Relaxed structures: Ti4AlInN2

In Ti4AlInN2, every Ti atom was replaced by Ge, Zr or Sn. Each began in the structure of Ti4AlInN2, and the atoms and the lattice relaxed within its symmetry.

Ti4AlInN2 (P-6m2), relaxed in r2SCAN (VASP):
{"group": "P-6m2", "cell": {"a": 3.028, "c": 13.826}, "sites": [["Al", "1e", "2/3", "1/3", 0], ["In", "1d", "1/3", "2/3", 0.5], ["N", "2g", 0, 0, 0.2444], ["Ti", "2h", "1/3", "2/3", 0.1603], ["Ti", "2i", "2/3", "1/3", 0.3263]]}

Ti4AlInN2 (P-6m2), relaxed in LDA (CP2K):
{"group": "P-6m2", "cell": {"a": 2.985, "c": 13.572}, "sites": [["Al", "1e", "2/3", "1/3", 0], ["In", "1d", "1/3", "2/3", 0.5], ["N", "2g", 0, 0, 0.2445], ["Ti", "2h", "1/3", "2/3", 0.1611], ["Ti", "2i", "2/3", "1/3", 0.3263]]}

Ge4AlInN2 (P-6m2), unstable to distortion according to a learned potential, relaxed in PBEsol (VASP):
{"group": "P-6m2", "cell": {"a": 3.025, "c": 17.131}, "sites": [["Al", "1e", "2/3", "1/3", 0], ["Ge", "2h", "1/3", "2/3", 0.1272], ["Ge", "2i", "2/3", "1/3", 0.3475], ["In", "1d", "1/3", "2/3", 0.5], ["N", "2g", 0, 0, 0.3049]]}

Ge4AlInN2 (P-6m2), unstable to distortion according to a learned potential, relaxed in LDA (CP2K):
{"group": "P-6m2", "cell": {"a": 2.997, "c": 16.833}, "sites": [["Al", "1e", "2/3", "1/3", 0], ["Ge", "2h", "1/3", "2/3", 0.1285], ["Ge", "2i", "2/3", "1/3", 0.3456], ["In", "1d", "1/3", "2/3", 0.5], ["N", "2g", 0, 0, 0.3036]]}

Zr4AlInN2 (P-6m2), relaxed in r2SCAN (VASP):
{"group": "P-6m2", "cell": {"a": 3.271, "c": 14.627}, "sites": [["Al", "1e", "2/3", "1/3", 0], ["In", "1d", "1/3", "2/3", 0.5], ["N", "2g", 0, 0, 0.2446], ["Zr", "2h", "1/3", "2/3", 0.1573], ["Zr", "2i", "2/3", "1/3", 0.3302]]}

Zr4AlInN2 (P-6m2), relaxed in LDA (CP2K):
{"group": "P-6m2", "cell": {"a": 3.224, "c": 14.39}, "sites": [["Al", "1e", "2/3", "1/3", 0], ["In", "1d", "1/3", "2/3", 0.5], ["N", "2g", 0, 0, 0.245], ["Zr", "2h", "1/3", "2/3", 0.1581], ["Zr", "2i", "2/3", "1/3", 0.3306]]}

Sn4AlInN2 (P-6m2), unstable to distortion according to a learned potential, relaxed in r2SCAN (VASP):
{"group": "P-6m2", "cell": {"a": 3.297, "c": 17.326}, "sites": [["Al", "1e", "2/3", "1/3", 0], ["In", "1d", "1/3", "2/3", 0.5], ["N", "2g", 0, 0, 0.2501], ["Sn", "2h", "1/3", "2/3", 0.1375], ["Sn", "2i", "2/3", "1/3", 0.3163]]}

Sn4AlInN2 (P-6m2), unstable to distortion according to a learned potential, relaxed in PBEsol (VASP):
{"group": "P-6m2", "cell": {"a": 3.258, "c": 16.767}, "sites": [["Al", "1e", "2/3", "1/3", 0], ["In", "1d", "1/3", "2/3", 0.5], ["N", "2g", 0, 0, 0.2428], ["Sn", "2h", "1/3", "2/3", 0.1487], ["Sn", "2i", "2/3", "1/3", 0.3263]]}

Sn4AlInN2 (P-6m2), unstable to distortion according to a learned potential, relaxed in LDA (CP2K):
{"group": "P-6m2", "cell": {"a": 3.264, "c": 16.721}, "sites": [["Al", "1e", "2/3", "1/3", 0], ["In", "1d", "1/3", "2/3", 0.5], ["N", "2g", 0, 0, 0.254], ["Sn", "2h", "1/3", "2/3", 0.1412], ["Sn", "2i", "2/3", "1/3", 0.3231]]}

Zr4AlInN2 (P-6m2), held on the lattice of Ti4AlInN2, relaxed in r2SCAN (VASP):
{"group": "P-6m2", "cell": {"a": 3.028, "c": 13.826}, "sites": [["Al", "1e", "2/3", "1/3", 0], ["In", "1d", "1/3", "2/3", 0.5], ["N", "2g", 0, 0, 0.2438], ["Zr", "2h", "1/3", "2/3", 0.1525], ["Zr", "2i", "2/3", "1/3", 0.3343]]}

Zr4AlInN2 (P-6m2), held on the lattice of Ti4AlInN2, relaxed in PBEsol (VASP):
{"group": "P-6m2", "cell": {"a": 3.009, "c": 13.722}, "sites": [["Al", "1e", "2/3", "1/3", 0], ["In", "1d", "1/3", "2/3", 0.5], ["N", "2g", 0, 0, 0.2441], ["Zr", "2h", "1/3", "2/3", 0.1533], ["Zr", "2i", "2/3", "1/3", 0.3345]]}

Zr4AlInN2 (P-6m2), held on the lattice of Ti4AlInN2, relaxed in LDA (CP2K):
{"group": "P-6m2", "cell": {"a": 2.985, "c": 13.572}, "sites": [["Al", "1e", "2/3", "1/3", 0], ["In", "1d", "1/3", "2/3", 0.5], ["N", "2g", 0, 0, 0.2436], ["Zr", "2h", "1/3", "2/3", 0.1525], ["Zr", "2i", "2/3", "1/3", 0.3344]]}
